Relaxed structures: SnF2

Biaxial strain was applied to SnF2 in the (001) plane. Positive strain is tensile. The atoms and the rest of the lattice relaxed, so that the only stress is the imposed one.

SnF2 (P41212), relaxed in PBEsol (VASP):
{"group": "P4_12_12", "cell": {"a": 5.051, "c": 8.182}, "sites": [["F", "8b", 0.1395, 0.2505, 0.1749], ["Sn", "4a", 0.0182, 0.0182, 0.5]]}

SnF2 (P41212), relaxed in LAK (VASP):
{"group": "P4_12_12", "cell": {"a": 5.047, "c": 8.461}, "sites": [["F", "8b", 0.1352, 0.268, 0.1631], ["Sn", "4a", 0.012, 0.012, 0.5]]}

SnF2 (P41212), -1% biaxial strain in the (001) plane, relaxed in PBEsol (VASP):
{"group": "P4_12_12", "cell": {"a": 5.0, "c": 8.229}, "sites": [["F", "8b", 0.1373, 0.2515, 0.1741], ["Sn", "4a", 0.0207, 0.0207, 0.5]]}

SnF2 (P41212), -1% biaxial strain in the (001) plane, relaxed in LAK (VASP):
{"group": "P4_12_12", "cell": {"a": 4.996, "c": 8.539}, "sites": [["F", "8b", 0.1327, 0.2706, 0.1617], ["Sn", "4a", 0.0135, 0.0135, 0.5]]}

SnF2 (P41212), +1% biaxial strain in the (001) plane, relaxed in PBEsol (VASP):
{"group": "P4_12_12", "cell": {"a": 5.101, "c": 8.139}, "sites": [["F", "8b", 0.1417, 0.2497, 0.1757], ["Sn", "4a", 0.0156, 0.0156, 0.5]]}

SnF2 (P41212), +1% biaxial strain in the (001) plane, relaxed in LAK (VASP):
{"group": "P4_12_12", "cell": {"a": 5.097, "c": 8.4}, "sites": [["F", "8b", 0.1374, 0.2662, 0.1642], ["Sn", "4a", 0.0099, 0.0099, 0.5]]}

SnF2 (P41212), +2% biaxial strain in the (001) plane, relaxed in PBEsol (VASP):
{"group": "P4_12_12", "cell": {"a": 5.152, "c": 8.103}, "sites": [["F", "8b", 0.1439, 0.2492, 0.1763], ["Sn", "4a", 0.0127, 0.0127, 0.5]]}

SnF2 (P41212), +2% biaxial strain in the (001) plane, relaxed in LAK (VASP):
{"group": "P4_12_12", "cell": {"a": 5.148, "c": 8.35}, "sites": [["F", "8b", 0.1393, 0.2657, 0.1649], ["Sn", "4a", 0.0076, 0.0076, 0.5]]}

SnF2 (P41212), +2% biaxial strain in the (001) plane, other dimensions held, relaxed in PBEsol (VASP):
{"group": "P4_12_12", "cell": {"a": 5.152, "c": 8.181}, "sites": [["F", "8b", 0.1434, 0.2511, 0.175], ["Sn", "4a", 0.0109, 0.0109, 0.5]]}

SnF2 (P41212), +2% biaxial strain in the (001) plane, other dimensions held, relaxed in LAK (VASP):
{"group": "P4_12_12", "cell": {"a": 5.148, "c": 8.468}, "sites": [["F", "8b", 0.1386, 0.2698, 0.1624], ["Sn", "4a", 0.0049, 0.0049, 0.5]]}
